Relaxed structures: NbS

In NbS, one Nb atom in 18 was replaced by Li, Co or Pd. All runs used one cell of 36 atoms, in which the atoms and the lattice relaxed.

Li substituting for Nb in NbS (P-3m1), 1 in 18, relaxed in r2SCAN (VASP):
{"group": "R-3m", "cell": {"a": 9.927, "c": 19.771}, "sites": [["Li", "3a", 0, 0, 0], ["Nb", "3b", 0, 0, 0.5], ["Nb", "6c", 0, 0, 0.1644], ["Nb", "6c", 0, 0, 0.3326], ["Nb", "18f", 0, 0.348, 0], ["Nb", "18g", 0, 0.3343, 0.5], ["S", "18h", 0.1099, 0.555, 0.5864], ["S", "18h", 0.1099, 0.2199, 0.2477], ["S", "18h", 0.111, 0.2221, 0.5833]]}

Li substituting for Nb in NbS (P-3m1), 1 in 18, relaxed in PBEsol (Quantum ESPRESSO):
{"group": "R-3m", "cell": {"a": 9.778, "c": 19.709}, "sites": [["Li", "3a", 0, 0, 0], ["Nb", "3b", 0, 0, 0.5], ["Nb", "6c", 0, 0, 0.165], ["Nb", "6c", 0, 0, 0.3332], ["Nb", "18f", 0, 0.3429, 0], ["Nb", "18g", 0, 0.3348, 0.5], ["S", "18h", 0.1103, 0.2207, 0.2487], ["S", "18h", 0.1107, 0.2214, 0.9192], ["S", "18h", 0.1108, 0.5554, 0.2497]]}

Co substituting for Nb in NbS (P-3m1), 1 in 18, relaxed in r2SCAN (VASP):
{"group": "R3m", "cell": {"a": 9.887, "c": 19.836}, "sites": [["Co", "3a", 0, 0, 0.9702], ["Nb", "3a", 0, 0, 0.1641], ["Nb", "3a", 0, 0, 0.3323], ["Nb", "3a", 0, 0, 0.4999], ["Nb", "3a", 0, 0, 0.665], ["Nb", "3a", 0, 0, 0.8322], ["Nb", "18c", 0.0006, 0.3445, 0.0002], ["Nb", "18c", 0.0031, 0.3291, 0.834], ["S", "9b", 0.1096, 0.5548, 0.2497], ["S", "9b", 0.1105, 0.221, 0.2479], ["S", "9b", 0.1109, 0.5555, 0.5872], ["S", "9b", 0.219, 0.1095, 0.7509], ["S", "9b", 0.2199, 0.11, 0.0804], ["S", "9b", 0.2218, 0.4437, 0.0844]]}

Co substituting for Nb in NbS (P-3m1), 1 in 18, relaxed in PBEsol (Quantum ESPRESSO):
{"group": "R3m", "cell": {"a": 9.742, "c": 19.771}, "sites": [["Co", "3a", 0, 0, 0.9732], ["Nb", "3a", 0, 0, 0.1671], ["Nb", "3a", 0, 0, 0.3344], ["Nb", "3a", 0, 0, 0.5013], ["Nb", "3a", 0, 0, 0.6672], ["Nb", "3a", 0, 0, 0.8339], ["Nb", "18c", 0.0014, 0.3371, 0.5019], ["Nb", "18c", 0.006, 0.3338, 0.3352], ["S", "9b", 0.1098, 0.5549, 0.2512], ["S", "9b", 0.1107, 0.2215, 0.9206], ["S", "9b", 0.1111, 0.2221, 0.251], ["S", "9b", 0.2165, 0.1082, 0.0827], ["S", "9b", 0.2203, 0.1101, 0.7521], ["S", "9b", 0.2217, 0.4434, 0.0854]]}

Pd substituting for Nb in NbS (P-3m1), 1 in 18, relaxed in r2SCAN (VASP):
{"group": "R-3m", "cell": {"a": 9.96, "c": 19.772}, "sites": [["Nb", "3b", 0, 0, 0.5], ["Nb", "6c", 0, 0, 0.1628], ["Nb", "6c", 0, 0, 0.3306], ["Nb", "18f", 0, 0.3499, 0], ["Nb", "18g", 0, 0.3282, 0.5], ["Pd", "3a", 0, 0, 0], ["S", "18h", 0.1047, 0.5523, 0.5832], ["S", "18h", 0.1101, 0.2202, 0.2474], ["S", "18h", 0.1104, 0.2208, 0.5848]]}

Pd substituting for Nb in NbS (P-3m1), 1 in 18, relaxed in PBEsol (Quantum ESPRESSO):
{"group": "R-3m", "cell": {"a": 9.796, "c": 19.736}, "sites": [["Nb", "3b", 0, 0, 0.5], ["Nb", "6c", 0, 0, 0.1647], ["Nb", "6c", 0, 0, 0.3314], ["Nb", "18f", 0, 0.3435, 0], ["Nb", "18g", 0, 0.331, 0.5], ["Pd", "3a", 0, 0, 0], ["S", "18h", 0.1072, 0.5536, 0.5831], ["S", "18h", 0.1107, 0.2214, 0.5841], ["S", "18h", 0.1108, 0.2217, 0.2486]]}
